Relaxed structures: Ca3NiReSe7

Hydrostatic pressure was applied to Ca3NiReSe7. The atoms and the lattice relaxed at each pressure.

Ca3NiReSe7 (I4mm), at 1.5 GPa, relaxed in PBEsol (VASP):
{"group": "I4mm", "cell": {"a": 4.09, "c": 31.614}, "sites": [["Ca", "2a", 0, 0, 0.2952], ["Ca", "2a", 0, 0, 0.5175], ["Ca", "2a", 0, 0, 0.6951], ["Ni", "2a", 0, 0, 0.1293], ["Re", "2a", 0, 0, 0.9235], ["Se", "2a", 0, 0, 0.0005], ["Se", "2a", 0, 0, 0.2029], ["Se", "2a", 0, 0, 0.7866], ["Se", "4b", 0, 0.5, 0.0937], ["Se", "4b", 0, 0.5, 0.381]]}

Ca3NiReSe7 (I4mm), at 3 GPa, relaxed in PBEsol (VASP):
{"group": "I4mm", "cell": {"a": 4.061, "c": 31.222}, "sites": [["Ca", "2a", 0, 0, 0.296], ["Ca", "2a", 0, 0, 0.5161], ["Ca", "2a", 0, 0, 0.694], ["Ni", "2a", 0, 0, 0.1299], ["Re", "2a", 0, 0, 0.9239], ["Se", "2a", 0, 0, 0.0016], ["Se", "2a", 0, 0, 0.2038], ["Se", "2a", 0, 0, 0.7866], ["Se", "4b", 0, 0.5, 0.0936], ["Se", "4b", 0, 0.5, 0.3804]]}

Ca3NiReSe7 (I4mm), at 4.5 GPa, relaxed in PBEsol (VASP):
{"group": "I4mm", "cell": {"a": 4.035, "c": 30.868}, "sites": [["Ca", "2a", 0, 0, 0.2967], ["Ca", "2a", 0, 0, 0.5146], ["Ca", "2a", 0, 0, 0.693], ["Ni", "2a", 0, 0, 0.1303], ["Re", "2a", 0, 0, 0.9245], ["Se", "2a", 0, 0, 0.0028], ["Se", "2a", 0, 0, 0.2046], ["Se", "2a", 0, 0, 0.7866], ["Se", "4b", 0, 0.5, 0.0935], ["Se", "4b", 0, 0.5, 0.3801]]}
